Relaxed structures: SiO2

Films of SiO2 with (001) faces were cut to different thicknesses. Each has the bulk's composition, and bare surfaces. The in-plane lattice was held at the bulk's, and all atoms relaxed.

SiO2 (P43212), relaxed in PBEsol (GPAW):
{"group": "P4_32_12", "cell": {"a": 5.014, "c": 6.976}, "sites": [["O", "8b", 0.1117, 0.7624, 0.5667], ["Si", "4a", 0.1974, 0.1974, 0]]}

The (001) surface of SiO2 (P43212), 5.3 Å film, relaxed in PBEsol (GPAW):
9
Lattice="5.0141 0 0 0 5.0141 0 0 0 17.557" pbc="T T F"
O 1.723 1.342 6.714
Si 3.06 1.645 7.397
O 3.743 3.115 7.527
O 3.962 0.639 8.286
Si 4.109 4.109 8.778
O 0.639 3.962 9.271
O 3.115 3.743 10.03
Si 1.645 3.06 10.16
O 1.342 1.723 10.843
